Relaxed structures: TiTa2NbCo8

In TiTa2NbCo8, every Nb atom was replaced by Mo or W. Each began in the structure of TiTa2NbCo8, and the atoms and the lattice relaxed within its symmetry.

TiTa2NbCo8 (P3m1), spin-polarized, relaxed in revTPSS (VASP) (doubtful):
{"group": "P3m1", "cell": {"a": 4.708, "c": 7.626}, "sites": [["Co", "1b", "1/3", "2/3", 0.4988], ["Co", "1b", "1/3", "2/3", 0.9988], ["Co", "3d", 0.1643, 0.3285, 0.2484], ["Co", "3d", 0.5022, 0.0044, 0.7513], ["Nb", "1a", 0, 0, 0.5688], ["Ta", "1c", "2/3", "1/3", 0.0616], ["Ta", "1c", "2/3", "1/3", 0.4347], ["Ti", "1a", 0, 0, 0.9381]]}

TiTa2MoCo8 (P3m1), spin-polarized, relaxed in PBEsol (VASP):
{"group": "P3m1", "cell": {"a": 4.666, "c": 7.586}, "sites": [["Co", "1b", "1/3", "2/3", 0], ["Co", "1b", "1/3", "2/3", 0.4989], ["Co", "3d", 0.1639, 0.3277, 0.2491], ["Co", "3d", 0.5017, 0.0034, 0.7511], ["Mo", "1a", 0, 0, 0.5672], ["Ta", "1c", "2/3", "1/3", 0.0641], ["Ta", "1c", "2/3", "1/3", 0.4421], ["Ti", "1a", 0, 0, 0.927]]}

TiTa2WCo8 (P3m1), spin-polarized, relaxed in PBEsol (VASP):
{"group": "P3m1", "cell": {"a": 4.661, "c": 7.597}, "sites": [["Co", "1b", "1/3", "2/3", 0.4988], ["Co", "1b", "1/3", "2/3", 0.9999], ["Co", "3d", 0.1644, 0.3288, 0.2499], ["Co", "3d", 0.5012, 0.0023, 0.7496], ["Ta", "1c", "2/3", "1/3", 0.0635], ["Ta", "1c", "2/3", "1/3", 0.4389], ["Ti", "1a", 0, 0, 0.9302], ["W", "1a", 0, 0, 0.5699]]}

TiTa2WCo8 (P3m1), spin-polarized, relaxed in revTPSS (VASP) (doubtful):
{"group": "P3m1", "cell": {"a": 4.679, "c": 7.595}, "sites": [["Co", "1b", "1/3", "2/3", 0.0003], ["Co", "1b", "1/3", "2/3", 0.4993], ["Co", "3d", 0.1635, 0.327, 0.2497], ["Co", "3d", 0.5019, 0.0037, 0.7506], ["Ta", "1c", "2/3", "1/3", 0.0635], ["Ta", "1c", "2/3", "1/3", 0.4421], ["Ti", "1a", 0, 0, 0.9287], ["W", "1a", 0, 0, 0.5652]]}
